Relaxed structures: Ga7N2P2As3

In Ga7N2P2As3, one N atom in 4 (site 2 of 2) was replaced by C, O or S. All runs used one cell of 28 atoms, in which the atoms and the lattice relaxed.

Ga7N2P2As3 (P1), relaxed in r2SCAN+D3(BJ)-ATM:
28
Lattice="-6.1279 1.8679 -0.0474 -0.0003 7.4706 0.0003 1.0279 3.7349 -11.0358" pbc="T T T"
As -1.132 7.47 -10.81
As -1.132 11.205 -10.81
Ga -1.685 5.602 -9.427
Ga -1.685 9.338 -9.427
P -3.948 5.603 -9.08
P -3.948 9.338 -9.08
Ga -4.522 7.471 -7.846
Ga -4.522 11.206 -7.846
P -0.643 5.603 -7.322
P -0.643 9.338 -7.322
Ga -1.058 3.736 -5.98
Ga -1.058 7.471 -5.979
As -3.487 3.736 -5.679
As -3.487 7.471 -5.679
Ga -4.251 5.603 -4.397
Ga -4.251 9.339 -4.397
N -0.182 3.735 -4.224
N -0.182 7.471 -4.224
Ga -0.832 1.868 -3.417
Ga -0.832 5.603 -3.417
N -2.769 5.603 -2.943
N -2.769 9.338 -2.943
Ga -3.108 3.736 -2.034
Ga -3.108 7.471 -2.034
As -5.471 3.735 -1.543
As -5.471 7.47 -1.543
Ga -5.934 1.867 -0.144
Ga -5.934 5.602 -0.144

C substituting for N (site 2 of 2) in Ga7N2P2As3 (P1), 1 in 4, relaxed in r2SCAN:
28
Lattice="-6.1675 1.8338 0.0029 -0.0004 7.3343 -0.0002 1.1275 3.6673 -11.3254" pbc="T T T"
As -1.071 7.311 -11.073
As -1.089 11.023 -11.06
Ga -1.625 5.505 -9.572
Ga -1.629 9.162 -9.621
P -3.9 5.505 -9.282
P -3.901 9.166 -9.32
Ga -4.482 7.35 -8.013
Ga -4.483 10.987 -8.022
P -0.556 5.504 -7.484
P -0.564 9.163 -7.523
Ga -0.978 3.655 -6.109
Ga -0.982 7.346 -6.099
As -3.419 3.669 -5.875
As -3.431 7.334 -5.856
Ga -4.223 9.182 -4.458
N -0.112 3.635 -4.358
Ga -4.237 5.488 -4.439
N -0.098 7.366 -4.351
Ga -0.804 1.837 -3.496
Ga -0.832 5.497 -3.502
C -2.784 5.5 -3.008
N -2.773 9.17 -3.001
Ga -3.126 3.691 -2.071
Ga -3.124 7.311 -2.069
As -5.517 3.641 -1.518
As -5.509 7.362 -1.537
Ga -6.013 5.508 -0.093
Ga -6.036 1.827 -0.043

C substituting for N (site 2 of 2) in Ga7N2P2As3 (P1), 1 in 4, relaxed in PBEsol:
28
Lattice="-6.1559 1.8272 0.0016 -0.0007 7.3066 0 1.1227 3.6532 -11.3156" pbc="T T T"
As -1.072 7.282 -11.073
As -1.095 10.983 -11.059
Ga -1.62 5.485 -9.56
Ga -1.624 9.127 -9.612
P -3.894 5.484 -9.273
P -3.895 9.131 -9.316
Ga -4.475 7.325 -8.004
Ga -4.476 10.944 -8.012
P -0.559 5.484 -7.474
P -0.567 9.128 -7.514
Ga -0.975 3.641 -6.1
Ga -0.981 7.318 -6.09
As -3.413 3.658 -5.865
As -3.426 7.304 -5.846
Ga -4.241 5.468 -4.424
Ga -4.223 9.147 -4.446
N -0.116 3.623 -4.346
N -0.102 7.335 -4.339
Ga -0.807 1.829 -3.497
Ga -0.836 5.478 -3.509
C -2.78 5.48 -3.009
N -2.766 9.135 -3
Ga -3.114 3.675 -2.079
Ga -3.114 7.286 -2.078
As -5.502 3.623 -1.526
As -5.498 7.338 -1.549
Ga -5.995 5.489 -0.098
Ga -6.024 1.819 -0.04

C substituting for N (site 2 of 2) in Ga7N2P2As3 (P1), 1 in 4, relaxed in r2SCAN+D3(BJ)-ATM:
28
Lattice="-6.1474 1.827 0.0022 -0.0007 7.3061 -0.0002 1.1223 3.6533 -11.2885" pbc="T T T"
As -1.069 7.282 -11.039
As -1.087 10.981 -11.026
Ga -1.624 9.126 -9.591
Ga -1.62 5.484 -9.54
P -3.889 5.484 -9.252
P -3.89 9.131 -9.291
Ga -4.469 7.323 -7.987
Ga -4.471 10.945 -7.996
P -0.557 5.483 -7.459
P -0.565 9.128 -7.499
Ga -0.978 3.641 -6.089
Ga -0.983 7.318 -6.079
As -3.41 3.655 -5.855
As -3.422 7.306 -5.837
Ga -4.225 5.468 -4.423
Ga -4.212 9.146 -4.441
N -0.113 3.621 -4.342
N -0.099 7.337 -4.335
Ga -0.802 1.831 -3.485
Ga -0.829 5.477 -3.493
C -2.774 5.479 -2.998
N -2.763 9.135 -2.991
Ga -3.113 3.676 -2.065
Ga -3.112 7.285 -2.063
As -5.497 3.627 -1.516
As -5.489 7.335 -1.536
Ga -5.992 5.488 -0.095
Ga -6.015 1.82 -0.044

O substituting for N (site 2 of 2) in Ga7N2P2As3 (P1), 1 in 4, relaxed in r2SCAN (doubtful: the cells may differ in a second way, such as a distortion that only some of them made, so their differences needn't come from the stated change):
28
Lattice="-6.1328 1.9091 -0.0634 0.016 7.6865 -0.0428 1.0284 3.9078 -11.0705" pbc="T T T"
As -1.165 11.555 -10.869
As -1.128 7.686 -10.797
Ga -1.705 9.645 -9.481
Ga -1.696 5.773 -9.428
P -3.974 5.804 -9.093
P -3.974 9.675 -9.106
Ga -4.54 7.738 -7.929
Ga -4.513 11.597 -7.869
P -0.649 9.66 -7.355
P -0.652 5.793 -7.325
Ga -1.067 3.894 -5.981
Ga -1.048 7.732 -6.043
As -3.487 7.742 -5.773
As -3.497 3.913 -5.609
Ga -4.312 5.882 -4.486
Ga -4.253 9.623 -4.502
N -0.155 7.724 -4.287
N -0.201 3.931 -4.221
Ga -0.806 1.914 -3.471
Ga -0.798 5.872 -3.483
O -2.716 6.184 -3.113
N -2.773 9.494 -3.01
Ga -3.128 7.764 -2.085
Ga -3.167 3.397 -1.903
As -5.504 7.681 -1.558
As -5.51 3.822 -1.525
Ga -5.923 5.763 -0.168
Ga -5.975 1.898 -0.128

O substituting for N (site 2 of 2) in Ga7N2P2As3 (P1), 1 in 4, relaxed in PBEsol (doubtful: the cells may differ in a second way, such as a distortion that only some of them made, so their differences needn't come from the stated change):
28
Lattice="-6.121 1.909 -0.067 0.011 7.6703 -0.0341 1.013 3.8866 -11.0331" pbc="T T T"
As -1.137 7.668 -10.77
As -1.173 11.526 -10.832
Ga -1.698 5.757 -9.4
Ga -1.711 9.618 -9.445
P -3.974 5.787 -9.065
P -3.979 9.65 -9.066
Ga -4.54 7.714 -7.897
Ga -4.517 11.57 -7.835
P -0.664 5.773 -7.296
P -0.665 9.631 -7.322
Ga -1.073 3.876 -5.961
Ga -1.056 7.706 -6.014
As -3.491 7.712 -5.738
As -3.5 3.898 -5.587
Ga -4.265 9.595 -4.473
Ga -4.32 5.856 -4.446
N -0.172 7.699 -4.256
N -0.219 3.906 -4.194
Ga -0.816 1.913 -3.476
Ga -0.808 5.842 -3.472
O -2.732 6.123 -3.075
N -2.776 9.482 -3.003
Ga -3.121 7.75 -2.081
Ga -3.158 3.421 -1.924
As -5.494 7.671 -1.559
As -5.505 3.828 -1.538
Ga -5.901 5.76 -0.165
Ga -5.948 1.906 -0.138

O substituting for N (site 2 of 2) in Ga7N2P2As3 (P1), 1 in 4, relaxed in r2SCAN+D3(BJ)-ATM (doubtful: the cells may differ in a second way, such as a distortion that only some of them made, so their differences needn't come from the stated change):
28
Lattice="-6.114 1.9035 -0.0647 0.0134 7.656 -0.0382 1.019 3.8855 -11.0232" pbc="T T T"
As -1.133 7.655 -10.756
As -1.166 11.507 -10.82
Ga -1.696 5.75 -9.391
Ga -1.704 9.603 -9.438
P -3.967 5.778 -9.057
P -3.968 9.633 -9.064
Ga -4.531 7.703 -7.893
Ga -4.506 11.548 -7.832
P -0.657 5.765 -7.294
P -0.656 9.617 -7.319
Ga -1.071 3.873 -5.956
Ga -1.053 7.695 -6.014
As -3.483 7.704 -5.744
As -3.493 3.895 -5.584
Ga -4.305 5.853 -4.455
Ga -4.247 9.58 -4.477
N -0.162 7.685 -4.261
N -0.208 3.91 -4.198
Ga -0.807 1.903 -3.456
Ga -0.801 5.839 -3.462
O -2.715 6.142 -3.087
N -2.766 9.458 -2.995
Ga -3.119 7.733 -2.07
Ga -3.147 3.408 -1.915
As -5.488 7.652 -1.55
As -5.488 3.814 -1.527
Ga -5.905 5.743 -0.166
Ga -5.952 1.898 -0.134

S substituting for N (site 2 of 2) in Ga7N2P2As3 (P1), 1 in 4, relaxed in r2SCAN:
28
Lattice="-6.2283 1.9234 -0.0383 0.0008 7.696 -0.0001 1.0628 3.8483 -11.1528" pbc="T T T"
As -1.14 7.661 -10.848
As -1.166 11.577 -10.805
Ga -1.747 9.607 -9.522
Ga -1.715 5.787 -9.436
P -4.032 9.612 -9.179
P -4.013 5.78 -9.14
Ga -4.61 11.533 -7.969
Ga -4.583 7.707 -7.936
P -0.618 5.779 -7.361
P -0.65 9.619 -7.407
Ga -1.093 3.848 -6.089
Ga -1.02 7.703 -6.056
As -3.535 3.82 -5.797
As -3.491 7.717 -5.77
Ga -4.446 5.763 -4.727
Ga -4.266 9.624 -4.492
N -0.164 3.86 -4.349
N -0.087 7.689 -4.318
Ga -0.486 5.787 -3.58
Ga -0.8 1.905 -3.507
N -2.817 9.617 -2.963
S -2.805 5.77 -2.898
Ga -3.228 3.553 -1.905
Ga -3.205 7.993 -1.88
As -5.617 3.819 -1.512
As -5.575 7.723 -1.459
Ga -6.105 1.94 -0.087
Ga -6.052 5.754 -0.147

S substituting for N (site 2 of 2) in Ga7N2P2As3 (P1), 1 in 4, relaxed in PBEsol:
28
Lattice="-6.2133 1.9212 -0.043 0.0002 7.6853 0.001 1.0509 3.8412 -11.1222" pbc="T T T"
As -1.138 7.648 -10.823
As -1.171 11.562 -10.777
Ga -1.749 9.59 -9.499
Ga -1.714 5.779 -9.407
P -4.031 9.596 -9.155
P -4.01 5.773 -9.116
Ga -4.606 11.517 -7.952
Ga -4.577 7.696 -7.912
P -0.66 9.604 -7.388
P -0.625 5.77 -7.332
Ga -1.096 3.838 -6.072
Ga -1.023 7.695 -6.036
As -3.532 3.811 -5.782
As -3.489 7.706 -5.745
Ga -4.448 5.75 -4.709
Ga -4.27 9.612 -4.471
N -0.179 3.84 -4.327
N -0.098 7.69 -4.296
Ga -0.496 5.778 -3.58
Ga -0.805 1.905 -3.514
N -2.809 9.604 -2.966
S -2.807 5.763 -2.894
Ga -3.215 3.547 -1.906
Ga -3.194 7.984 -1.883
As -5.604 3.813 -1.527
As -5.563 7.713 -1.466
Ga -6.023 5.743 -0.155
Ga -6.08 1.941 -0.093

S substituting for N (site 2 of 2) in Ga7N2P2As3 (P1), 1 in 4, relaxed in r2SCAN+D3(BJ)-ATM:
28
Lattice="-6.2053 1.9175 -0.0408 0.0005 7.6715 0.0003 1.0538 3.8353 -11.1062" pbc="T T T"
As -1.139 7.636 -10.805
As -1.167 11.54 -10.761
Ga -1.744 9.575 -9.485
Ga -1.711 5.768 -9.396
P -4.003 5.761 -9.104
P -4.022 9.58 -9.142
Ga -4.57 7.682 -7.904
Ga -4.597 11.496 -7.939
P -0.654 9.587 -7.378
P -0.621 5.76 -7.326
Ga -1.095 3.833 -6.064
Ga -1.023 7.68 -6.03
As -3.525 3.808 -5.775
As -3.483 7.693 -5.743
Ga -4.433 5.742 -4.704
Ga -4.255 9.595 -4.472
N -0.17 3.839 -4.326
N -0.092 7.671 -4.296
Ga -0.489 5.768 -3.568
Ga -0.797 1.901 -3.497
N -2.804 9.587 -2.955
S -2.795 5.752 -2.884
Ga -3.213 3.542 -1.9
Ga -3.19 7.967 -1.876
As -5.596 3.807 -1.513
As -5.554 7.698 -1.458
Ga -6.026 5.735 -0.151
Ga -6.08 1.935 -0.092
